Monoclinic CaPbSn2Te4 from first principles

CaPbSn2Te4 was modelled from MgPbSn2Te4 (P2/m) by replacing Mg by Ca.

Structure relaxed by r2SCAN in our DFT code. Relaxed separately: PBEsol (our DFT code).

Computing times, on virtual CPUs of a shared AMD EPYC server
Method | k-points | One run
r2SCAN (our DFT code) | 5×8×5 | 1.8 min on 1 CPU
r2SCAN (GPAW) | 5×8×5 | not given
PBEsol (our DFT code) | 5×8×5 | 74 s on 1 CPU
mBEEF (VASP) | 5×8×5 | not given
HSE06 (our DFT code) | 5×8×5 | 2.1 min on 8 CPUs
G0W0@HSE06 (VASP) | 2×2×2 | not given
evGW0@r2SCAN (VASP) | 2×4×2 | not given
One run is the wall time to compute the 8-atom cell from scratch, at fixed geometry with those k-points, plus any analysis of its bands, orbitals and charges, which differs between methods.

Spin-orbit coupling is left out of the properties listed below, though the crystal holds Pb and Te. For the thermal conductivity, force constants were fitted to randomly displaced supercells, with k-meshes of their own, for the phonons' Boltzmann equation with three-phonon, four-phonon and isotope scattering. The crystal is perfect, ordered and at its 0 K volume, and conduction and scattering by electrons are left out. With r2SCAN or PBEsol, half of about 90 measured crystals came within a fifth and nine in ten within a factor of 2, not counting the softest and most anharmonic, for which no value is given. Heat that tunnels between modes is added, by Wigner's formula. Where vibrations are sensitive to thermal motion, as here, PBEsol has typically come out a sixth too low. A random alloy can conduct several times less than an ordered one, and tens of times less if its masses differ widely.

The crystal is monoclinic (P2/m). Its primitive cell in fractional coordinates:
a, b, c = 7.891, 4.542, 7.881 Å; α, β, γ = 90°, 109.39°, 90°
Ca 0 0.5 0.5
Sn 0.5 0.5 0
Sn 0.5 0 0.5
Te 0.2518 0 0.7461
Te 0.7482 0 0.2539
Te 0.2548 0.5 0.2563
Te 0.7452 0.5 0.7437
Pb 0 0 0

Method | Band gap (eV) | Formation energy (eV/atom) | Volume per atom (Å³) | Mean lattice thermal conductivity at 300 K (W/(m K))
r2SCAN | 0.76 | −0.713 | 33.31 | 0.872
PBEsol | 0.44 | −0.628 | 32.00 | 1.973

In r2SCAN the gap is nearly direct; the valence edge is mainly Te p and Sn s; the conduction edge is mainly Pb p and Sn p. The self-consistent evGW0@r2SCAN in the program VASP gives a band gap of 0.76 eV.

At 0 K, r2SCAN finds no imaginary vibration at the zone centre.